Relaxed structures: Pb2TiSnO6

In Pb2TiSnO6, every Pb atom was replaced by Ca or Ba. Each began in the structure of Pb2TiSnO6, and the atoms and the lattice relaxed within its symmetry.

Ca2TiSnO6 (I4/m), held on the lattice of Pb2TiSnO6, relaxed in PBEsol (VASP):
{"group": "I4/m", "cell": {"a": 5.617, "c": 8.074}, "sites": [["Ca", "4d", 0, 0.5, 0.25], ["O", "4e", 0, 0, 0.2434], ["O", "8h", 0.1808, 0.3064, 0], ["Sn", "2b", 0, 0, 0.5], ["Ti", "2a", 0, 0, 0]]}
